Relaxed structures: SnSi3Ge4

In SnSi3Ge4, one Ge atom in 16 (site 3 of 4) was replaced by P, As or Bi. All runs used one cell of 32 atoms, in which the atoms and the lattice relaxed.

SnSi3Ge4 (P3m1), relaxed in PBEsol (GPAW):
{"group": "P3m1", "cell": {"a": 4.02, "c": 13.22}, "sites": [["Ge", "1a", 0, 0, 0.4118], ["Ge", "1b", "1/3", "2/3", 0.6508], ["Ge", "1b", "1/3", "2/3", 0.839], ["Ge", "1c", "2/3", "1/3", 0.3493], ["Si", "1a", 0, 0, 0.5934], ["Si", "1a", 0, 0, 0.8968], ["Si", "1c", "2/3", "1/3", 0.1668], ["Sn", "1a", 0, 0, 0.0922]]}

P substituting for Ge (site 3 of 4) in SnSi3Ge4 (P3m1), 1 in 16, relaxed in PBEsol (GPAW):
{"group": "P3m1", "cell": {"a": 8.043, "c": 13.156}, "sites": [["Ge", "1b", "1/3", "2/3", 0.1595], ["Ge", "1b", "1/3", "2/3", 0.3516], ["Ge", "1c", "2/3", "1/3", 0.587], ["Ge", "3d", 0.1668, 0.3336, 0.59], ["Ge", "3d", 0.3324, 0.1662, 0.1605], ["Ge", "3d", 0.3329, 0.1665, 0.3492], ["Ge", "3d", 0.5017, 0.0035, 0.6528], ["P", "1a", 0, 0, 0.6488], ["Si", "1a", 0, 0, 0.8249], ["Si", "1c", "2/3", "1/3", 0.1055], ["Si", "1c", "2/3", "1/3", 0.4052], ["Si", "3d", 0.1656, 0.3313, 0.4071], ["Si", "3d", 0.1658, 0.3316, 0.1023], ["Si", "3d", 0.5007, 0.0015, 0.835], ["Sn", "1c", "2/3", "1/3", 0.9103], ["Sn", "3d", 0.1653, 0.3307, 0.9055]]}

As substituting for Ge (site 3 of 4) in SnSi3Ge4 (P3m1), 1 in 16, relaxed in PBEsol (GPAW):
{"group": "P3m1", "cell": {"a": 8.062, "c": 13.198}, "sites": [["As", "1a", 0, 0, 0.6488], ["Ge", "1b", "1/3", "2/3", 0.1595], ["Ge", "1b", "1/3", "2/3", 0.3495], ["Ge", "1c", "2/3", "1/3", 0.5867], ["Ge", "3d", 0.1713, 0.3426, 0.5875], ["Ge", "3d", 0.3327, 0.1664, 0.1605], ["Ge", "3d", 0.3333, 0.1666, 0.349], ["Ge", "3d", 0.5017, 0.0034, 0.6529], ["Si", "1a", 0, 0, 0.8324], ["Si", "1c", "2/3", "1/3", 0.1051], ["Si", "1c", "2/3", "1/3", 0.4051], ["Si", "3d", 0.1662, 0.3324, 0.1033], ["Si", "3d", 0.1664, 0.3328, 0.4055], ["Si", "3d", 0.5005, 0.001, 0.835], ["Sn", "1c", "2/3", "1/3", 0.9098], ["Sn", "3d", 0.1665, 0.3331, 0.9073]]}

Bi substituting for Ge (site 3 of 4) in SnSi3Ge4 (P3m1), 1 in 16, relaxed in PBEsol (GPAW):
{"group": "P3m1", "cell": {"a": 8.11, "c": 13.293}, "sites": [["Bi", "1a", 0, 0, 0.6513], ["Ge", "1b", "1/3", "2/3", 0.1602], ["Ge", "1b", "1/3", "2/3", 0.3458], ["Ge", "1c", "2/3", "1/3", 0.586], ["Ge", "3d", 0.1807, 0.3613, 0.582], ["Ge", "3d", 0.3336, 0.1668, 0.1603], ["Ge", "3d", 0.3342, 0.1671, 0.3485], ["Ge", "3d", 0.5017, 0.0033, 0.6523], ["Si", "1a", 0, 0, 0.8513], ["Si", "1c", "2/3", "1/3", 0.1039], ["Si", "1c", "2/3", "1/3", 0.4049], ["Si", "3d", 0.1673, 0.3346, 0.1055], ["Si", "3d", 0.1677, 0.3354, 0.402], ["Si", "3d", 0.5003, 0.0006, 0.8344], ["Sn", "1c", "2/3", "1/3", 0.9085], ["Sn", "3d", 0.1699, 0.3399, 0.9111]]}
